V2Cu3Pd3 (C222)

V2Cu3Pd3 was derived from VPd3 (I4/mmm) by replacing 50% of the Pd by Cu in an ordered pattern.

Method
Structure relaxed by r2SCAN in our DFT code. Relaxed separately: the hybrid HSE06 (our DFT code) and PBEsol (our DFT code).

Computing times, on virtual CPUs of a shared AMD EPYC server
Method | k-points | One run
r2SCAN (our DFT code) | 9×9×7 | 2.9 min on 2 CPUs
PBEsol (our DFT code) | 9×9×7 | 2.5 min on 1 CPU
mBEEF (VASP) | 9×9×7 | not given
r2SCAN (our DFT code, second run) | 9×9×7 | 2.3 min on 2 CPUs
HSE03 (our DFT code) | 7×7×6 | 2.4 min on 12 CPUs
HSE06 (our DFT code) | 7×7×6 | 2.4 min on 12 CPUs
PBEsol+DMFT (w2dynamics) | 8×8×6 | not given
One run is the wall time to compute the 8-atom cell from scratch, at fixed geometry with those k-points, plus any analysis of its bands, orbitals and charges, which differs between methods. DMFT's k-points and times are for primitive cells, which can have fewer atoms, and one run covers its bands and all the iterations of its loop.

r2SCAN tends to overstate a metal's moments. HSE06 tends to make a metal's bands too wide and its moments too large, so a GGA is often nearer to measurement. The density of states is a broadened average over interpolated bands, and can be 20% or more from the value at the Fermi level itself. Bulk V2Cu3Pd3 was computed with parallel spins. At its relaxed geometry under PBEsol, the lower of two antiparallel starts ends about 20 meV per magnetic atom lower, so the moment, gap and stability given are not the ground state's. That test may not hold for r2SCAN, which finds much larger moments.

Structure
data_V2Cu3Pd3
_symmetry_space_group_name_H-M 'C222'
_symmetry_Int_Tables_number 21
_cell_length_a 5.355
_cell_length_b 7.499
_cell_length_c 5.359
_cell_angle_alpha 90
_cell_angle_beta 90
_cell_angle_gamma 90
loop_
_atom_site_label
_atom_site_fract_x
_atom_site_fract_y
_atom_site_fract_z
V1 0.25 0.75 0.2455
Cu1 0.25 0.25 0.2609
Cu2 0 0.5 0.5
Pd1 0 0 0
Pd2 0 0 0.5
Pd3 0 0.5 0

Properties
Property | r2SCAN | HSE06 | PBEsol
Formation energy (eV/atom) | −0.129 | n/a | −0.111
Spin moment per atom (μB) | 0.48 | 0.68 | 0.23
Volume per atom (Å³) | 13.45 | n/a | 12.98
Bulk modulus (GPa) | n/a | n/a | 197
Density of states within 0.4 eV of E_F (states/eV per atom) | 0.75 | 0.30 | 0.90

It has no band gap in r2SCAN, and the states at the Fermi level are mainly V d. It has none in HSE03 or HSE06 either. Dynamical mean-field theory (PBEsol+DMFT in w2dynamics; U = 5.1 eV and J = 0.7 eV on Pd d; U = 4.9 eV and J = 0.64 eV on V d) describes the paramagnet at 600 K. Such results depend on U and J. The paramagnet is a metal whose quasiparticles are damped, so its mass enhancement is rough. It has a mass enhancement of 2.9 and unscreened d moments of up to 1.9 μB.

Stability
At 0 K, r2SCAN finds no imaginary vibration at the zone centre.